Relaxed structures: MnRuNiAl

In MnRuNiAl, one Ru atom in 8 was replaced by Fe or Co. All runs used one cell of 32 atoms, in which the atoms and the lattice relaxed.

MnRuNiAl (F-43m), spin-polarized, relaxed in rVV10 (our DFT code):
{"group": "F-43m", "cell": {"a": 5.929}, "sites": [["Al", "4b", 0, 0, 0.5], ["Mn", "4a", 0, 0, 0], ["Ni", "4d", 0.25, 0.25, 0.75], ["Ru", "4c", 0.25, 0.25, 0.25]]}

Fe substituting for Ru in MnRuNiAl (F-43m), 1 in 8, spin-polarized, relaxed in r2SCAN (our DFT code):
{"group": "F-43m", "cell": {"a": 11.71}, "sites": [["Al", "16e", 0.1232, 0.1232, 0.8768], ["Al", "16e", 0.1253, 0.1253, 0.3747], ["Fe", "4a", 0, 0, 0], ["Mn", "16e", 0.1222, 0.1222, 0.1222], ["Mn", "16e", 0.1252, 0.1252, 0.6252], ["Ni", "4c", 0.25, 0.25, 0.25], ["Ni", "4d", 0.25, 0.25, 0.75], ["Ni", "24f", 0, 0, 0.2504], ["Ru", "4b", 0, 0, 0.5], ["Ru", "24g", 0.0001, 0.25, 0.75]]}

Fe substituting for Ru in MnRuNiAl (F-43m), 1 in 8, spin-polarized, relaxed in PBEsol (Quantum ESPRESSO):
{"group": "F-43m", "cell": {"a": 11.625}, "sites": [["Al", "16e", 0.1226, 0.1226, 0.8774], ["Al", "16e", 0.1254, 0.1254, 0.3746], ["Fe", "4a", 0, 0, 0], ["Mn", "16e", 0.1223, 0.1223, 0.1223], ["Mn", "16e", 0.1254, 0.1254, 0.6254], ["Ni", "4c", 0.25, 0.25, 0.25], ["Ni", "4d", 0.25, 0.25, 0.75], ["Ni", "24f", 0, 0, 0.2505], ["Ru", "4b", 0, 0, 0.5], ["Ru", "24g", 0.0002, 0.25, 0.75]]}

Fe substituting for Ru in MnRuNiAl (F-43m), 1 in 8, spin-polarized, relaxed in rVV10 (our DFT code):
{"group": "F-43m", "cell": {"a": 11.815}, "sites": [["Al", "16e", 0.1226, 0.1226, 0.8774], ["Al", "16e", 0.1254, 0.1254, 0.3746], ["Fe", "4a", 0, 0, 0], ["Mn", "16e", 0.1222, 0.1222, 0.1222], ["Mn", "16e", 0.1253, 0.1253, 0.6253], ["Ni", "4c", 0.25, 0.25, 0.25], ["Ni", "4d", 0.25, 0.25, 0.75], ["Ni", "24f", 0, 0, 0.2504], ["Ru", "4b", 0, 0, 0.5], ["Ru", "24g", 0.0002, 0.25, 0.75]]}

Co substituting for Ru in MnRuNiAl (F-43m), 1 in 8, spin-polarized, relaxed in r2SCAN (our DFT code):
{"group": "F-43m", "cell": {"a": 11.717}, "sites": [["Al", "16e", 0.1232, 0.1232, 0.8768], ["Al", "16e", 0.1253, 0.1253, 0.3747], ["Co", "4a", 0, 0, 0], ["Mn", "16e", 0.1228, 0.1228, 0.1228], ["Mn", "16e", 0.1254, 0.1254, 0.6254], ["Ni", "4c", 0.25, 0.25, 0.25], ["Ni", "4d", 0.25, 0.25, 0.75], ["Ni", "24f", 0, 0, 0.2503], ["Ru", "4b", 0, 0, 0.5], ["Ru", "24g", 0.0007, 0.25, 0.75]]}

Co substituting for Ru in MnRuNiAl (F-43m), 1 in 8, spin-polarized, relaxed in PBEsol (Quantum ESPRESSO):
{"group": "F-43m", "cell": {"a": 11.633}, "sites": [["Al", "16e", 0.1226, 0.1226, 0.8774], ["Al", "16e", 0.1253, 0.1253, 0.3747], ["Co", "4a", 0, 0, 0], ["Mn", "16e", 0.1229, 0.1229, 0.1229], ["Mn", "16e", 0.1256, 0.1256, 0.6256], ["Ni", "4c", 0.25, 0.25, 0.25], ["Ni", "4d", 0.25, 0.25, 0.75], ["Ni", "24f", 0, 0, 0.2504], ["Ru", "4b", 0, 0, 0.5], ["Ru", "24g", 0.0008, 0.25, 0.75]]}

Co substituting for Ru in MnRuNiAl (F-43m), 1 in 8, spin-polarized, relaxed in rVV10 (our DFT code):
{"group": "F-43m", "cell": {"a": 11.823}, "sites": [["Al", "16e", 0.1227, 0.1227, 0.8773], ["Al", "16e", 0.1253, 0.1253, 0.3747], ["Co", "4a", 0, 0, 0], ["Mn", "16e", 0.1228, 0.1228, 0.1228], ["Mn", "16e", 0.1255, 0.1255, 0.6255], ["Ni", "4c", 0.25, 0.25, 0.25], ["Ni", "4d", 0.25, 0.25, 0.75], ["Ni", "24f", 0, 0, 0.2502], ["Ru", "4b", 0, 0, 0.5], ["Ru", "24g", 0.0007, 0.25, 0.75]]}
